Relaxed structures: LaSF

In LaSF, every F atom was replaced by Cl or Br. Each began in the structure of LaSF, and the atoms and the lattice relaxed within its symmetry.

LaSF (P4/nmm), relaxed in optB88-vdW (SIESTA):
{"group": "P4/nmm", "origin": 2, "cell": {"a": 4.075, "c": 6.981}, "sites": [["F", "2a", 0.25, 0.75, 0], ["La", "2c", 0.25, 0.25, 0.7706], ["S", "2c", 0.25, 0.25, 0.3485]]}

LaSCl (P4/nmm), relaxed in optB88-vdW (SIESTA):
{"group": "P4/nmm", "origin": 2, "cell": {"a": 4.336, "c": 7.713}, "sites": [["Cl", "2a", 0.25, 0.75, 0], ["La", "2c", 0.25, 0.25, 0.7307], ["S", "2c", 0.25, 0.25, 0.3583]]}

LaSBr (P4/nmm), unstable to distortion according to a learned potential, relaxed in PBEsol (Quantum ESPRESSO):
{"group": "P4/nmm", "origin": 2, "cell": {"a": 4.403, "c": 7.723}, "sites": [["Br", "2a", 0.25, 0.75, 0], ["La", "2c", 0.25, 0.25, 0.7206], ["S", "2c", 0.25, 0.25, 0.3588]]}

LaSBr (P4/nmm), unstable to distortion according to a learned potential, relaxed in optB88-vdW (SIESTA):
{"group": "P4/nmm", "origin": 2, "cell": {"a": 4.496, "c": 7.86}, "sites": [["Br", "2a", 0.25, 0.75, 0], ["La", "2c", 0.25, 0.25, 0.7197], ["S", "2c", 0.25, 0.25, 0.36]]}
